Crystal record: Nb2Se5 (I4/mmm)

Nb2Se5 was built from Ta2O5 (I4/mmm) by replacing Ta by Nb, then replacing O by Se.

Quantum ESPRESSO relaxed the cell in PBEsol, with GBRV 1.5 ultrasoft PBEsol pseudopotentials, cutoffs of 40 Ry for the orbitals and 320 Ry for the density, and Gaussian smearing of 0.1 eV. A copy was also relaxed with the machine-learned potential SevenNet-l3i5.

Computing times, on virtual CPUs of a shared server
Method | k-points | One run
PBEsol (Quantum ESPRESSO) | 8×8×8 | 1.7 min on 8 CPUs
r2SCAN (VASP) | 8×8×8 | not given
SevenNet-l3i5 | n/a | under 1 s on 1 CPU
One run is the wall time to compute the 7-atom cell from scratch, at fixed geometry with those k-points, plus any analysis of its bands, orbitals and charges, which differs between methods.

A machine-learned potential finds that this structure, once disturbed, distorts and gains at least 135 meV per atom. The density of states is a broadened average over interpolated bands, and can be 20% or more from the value at the Fermi level itself.

The crystal is tetragonal (I4/mmm). Its primitive cell in fractional coordinates:
a, b, c = 7.645, 7.645, 7.645 Å; α, β, γ = 127.54°, 127.54°, 77.38°
Se 0 0 0
Se 0.5 0 0
Se 0 0.5 0
Se 0 0 0.5
Se 0.5 0.5 0.5
Nb 0.1997 0.1997 0
Nb 0.8003 0.8003 0

Method | Formation energy (eV/atom) | Volume per atom (Å³) | Density of states at E_F (states/eV per atom) | Highest phonon at Γ (cm⁻¹)
PBEsol | −0.241 | 38.94 | 0.53 | n/a
SevenNet-l3i5 | −0.299 | 42.61 | n/a | 273

It has no band gap in PBEsol, and the states at the Fermi level are mainly Nb d and Se p.

At 0 K, local-orbital PBE in the program CP2K finds it unstable, with imaginary vibration at the zone centre (down to 33i cm⁻¹).